Computed properties of RuAl5Cu (P-6m2)

RuAl5Cu was built from RuCo5Cu (P-6m2; itself made from Co by substitution) by replacing Co by Al.

Method
The geometry is from PBE (VASP, 500 eV cutoff) under symmetry constraints. Values from the machine-learned potential SevenNet-l3i5 follow a separate relaxation.

Computing times, on virtual CPUs of a shared server
Method | k-points | One run
PBE (VASP) | 12×12×1 | 1.8 min on 4 CPUs
SevenNet-l3i5 | n/a | under 1 s on 1 CPU
One run is the wall time to compute the 14-atom cell from scratch, at fixed geometry with those k-points, plus any analysis of its bands, orbitals and charges, which differs between methods.

The density of states is a broadened average over interpolated bands, and can be 20% or more from the value at the Fermi level itself.

Structure
data_RuAl5Cu
_symmetry_space_group_name_H-M 'P-6m2'
_symmetry_Int_Tables_number 187
_cell_length_a 2.879
_cell_length_b 2.879
_cell_length_c 29.592
_cell_angle_alpha 90
_cell_angle_beta 90
_cell_angle_gamma 120
loop_
_atom_site_label
_atom_site_fract_x
_atom_site_fract_y
_atom_site_fract_z
Al1 0.3333 0.6667 0.0785
Al2 0.6667 0.3333 0
Al3 0.3333 0.6667 0.2136
Al4 0.6667 0.3333 0.2916
Al5 0.3333 0.6667 0.3688
Al6 0.3333 0.6667 0.5
Cu1 0.6667 0.3333 0.1462
Ru1 0.6667 0.3333 0.4337

Stability
At 0 K, SevenNet-l3i5 finds no imaginary vibration in a supercell of 56 atoms.

Properties
Property | PBE | SevenNet-l3i5
Formation energy (eV/atom) | −0.140 | −0.166
Volume per atom (Å³) | 15.18 | 14.97
Bulk modulus (GPa) | n/a | 119
Density of states within 0.4 eV of E_F (states/eV per atom) | 0.44 | n/a

It has no band gap in PBE.